Mo2CuAl2Ga (I4/mmm)

This crystal was modelled from Fe2CuAl3 (P4/mmm) by replacing 33.3% of the Al by Ga in an ordered pattern, then replacing Fe by Mo.

Method
We optimised the atoms and lattice with plane-wave PBEsol in VASP, keeping the symmetry. For comparison we relaxed it with the machine-learned potential PET-OMat-S.

Computing times, on virtual CPUs of a shared AMD EPYC server
Method | k-points | One run
PBEsol (VASP) | 8×8×8 | 1.9 min on 12 CPUs
PET-OMat-S | n/a | 1.2 s on 1 CPU
One run is the wall time to compute the 12-atom cell from scratch, at fixed geometry with those k-points, plus any analysis of its bands, orbitals and charges, which differs between methods.

The density of states is a broadened average over interpolated bands, and can be 20% or more from the value at the Fermi level itself.

Structure
data_Mo2CuAl2Ga
_symmetry_space_group_name_H-M 'I4/mmm'
_symmetry_Int_Tables_number 139
_cell_length_a 4.656
_cell_length_b 4.656
_cell_length_c 16.226
_cell_angle_alpha 90
_cell_angle_beta 90
_cell_angle_gamma 90
loop_
_atom_site_label
_atom_site_fract_x
_atom_site_fract_y
_atom_site_fract_z
Al1 0 0 0.5
Al2 0 0 0
Al3 0 0 0.3331
Ga1 0 0 0.1667
Mo1 0 0.5 0.0774
Cu1 0 0.5 0.25

Properties
Property | Method and value
Formation energy (eV/atom) | PBEsol gives −0.020, PET-OMat-S gives −0.010
Volume per atom (Å³) | PBEsol gives 14.66, PET-OMat-S gives 15.12
Density of states within 0.4 eV of E_F (states/eV per atom) | PBEsol gives 0.56

It has no band gap in PBEsol, and the states at the Fermi level are mainly Mo d.

Stability
At 0 K, PET-OMat-S finds it unstable, with imaginary vibration at the zone centre (down to 37i cm⁻¹).